Orthorhombic Al3RhGa2 from first principles

Al3RhGa2 was derived from Mg3RhGa2 (Immm) by replacing Mg by Al.

Method
The geometry is from r2SCAN (500 eV cutoff) under symmetry constraints. Values from the hybrid HSE06, PBEsol and the machine-learned potential MACE-MPA-0 follow a separate relaxation.

Computing times, on virtual CPUs of a shared AMD EPYC server
Method | k-points | One run
r2SCAN | 11×11×11 | 59 s on 1 CPU
PBEsol | 11×11×11 | 40 s on 1 CPU
r2SCAN+rVV10 | 11×11×11 | 42 s on 1 CPU
HSE06 | 9×9×9 | 52 s on 8 CPUs
MACE-MPA-0 | n/a | under 1 s on 1 CPU
PBEsol+DMFT (w2dynamics) | 12×12×12 | not given
One run is the wall time to compute the 6-atom cell from scratch, at fixed geometry with those k-points, plus any analysis of its bands, orbitals and charges, which differs between methods. DMFT's k-points and times are for primitive cells, which can have fewer atoms, and one run covers its bands and all the iterations of its loop.

HSE06 tends to make a metal's bands too wide and its moments too large, so a GGA is often nearer to measurement. The density of states is a broadened average over interpolated bands, and can be 20% or more from the value at the Fermi level itself.

Structure
data_Al3RhGa2
_symmetry_space_group_name_H-M 'Immm'
_symmetry_Int_Tables_number 71
_cell_length_a 2.844
_cell_length_b 4.212
_cell_length_c 15.952
_cell_angle_alpha 90
_cell_angle_beta 90
_cell_angle_gamma 90
loop_
_atom_site_label
_atom_site_fract_x
_atom_site_fract_y
_atom_site_fract_z
Al1 0 0 0
Al2 0.5 0 0.2028
Ga1 0 0.5 0.1337
Rh1 0 0 0.5

Properties
Property | r2SCAN | HSE06 | PBEsol | MACE-MPA-0
Formation energy (eV/atom) | −0.288 | −0.375 | −0.303 | −0.284
Volume per atom (Å³) | 15.92 | 16.05 | 15.83 | 16.26
Bulk modulus (GPa) | n/a | n/a | 105 | 88
Density of states at E_F (states/eV per atom) | 0.23 | 0.25 | 0.25 | n/a
Shear modulus (GPa) | n/a | n/a | 42 | 33
Debye temperature from elasticity (K) | n/a | n/a | 362 | 324
Highest phonon at Γ (cm⁻¹) | 338 | 319 | 335 | 317

It has no band gap in r2SCAN. It has none in HSE06 either. Dynamical mean-field theory (PBEsol+DMFT in w2dynamics; U = 4.5 eV and J = 0.67 eV on Rh d) describes the paramagnet at 600 K. Such results depend on U and J. The paramagnet is a Fermi liquid. It has a mass enhancement of 1.0 and no large unscreened d moment.

Stability
At 0 K, r2SCAN finds no imaginary vibration at the zone centre.